Computed properties of La2Ag3Ni3Al4 (Amm2)

La2Ag3Ni3Al4 was built from La2Ag3Cu3Al4 (Amm2; itself made from LaCu3Al2 by substitution) by replacing Cu by Ni.

How was it computed?
VASP relaxed the cell in PBE, with PBE PAW potentials (Al, Ni, Ag, La), a 500 eV cutoff, Gaussian smearing of 0.1 eV. A copy was also relaxed with the machine-learned potential MACE-MPA-0.

Computing times, on virtual CPUs of a shared server
Method | k-points | One run
PBE (VASP) | 4×7×7 | 3.4 min on 4 CPUs
MACE-MPA-0 | n/a | under 1 s on 1 CPU
One run is the wall time to compute the 12-atom cell from scratch, at fixed geometry with those k-points, plus any analysis of its bands, orbitals and charges, which differs between methods.

The density of states is a broadened average over interpolated bands, and can be 20% or more from the value at the Fermi level itself. The properties listed below are for a state with no moment on Ni.

What does the calculation predict?
Property | PBE | MACE-MPA-0
Formation energy (eV/atom) | −0.393 | −0.396
Volume per atom (Å³) | 18.38 | 18.31
Bulk modulus (GPa) | n/a | 87
Density of states within 0.4 eV of E_F (states/eV per atom) | 0.66 | n/a

It has no band gap in PBE.

What is known of its stability?
At 0 K, MACE-MPA-0 finds no imaginary vibration in a supercell of 48 atoms.

Where are the atoms?
The crystal is orthorhombic, Amm2 (No. 38), with a = 8.610 Å, b = 5.408 Å, c = 9.473 Å. Its sites are Al 4e (1/2, 0.258, 0.237), 4d (0, 0.255, 0.244); Ni 4c (0.254, 0, 0.685), 2b (1/2, 0, 0.510); Ag 4c (0.258, 0, 0.329), 2a (0, 0, 0.504); La 4c (0.258, 0, 0.998).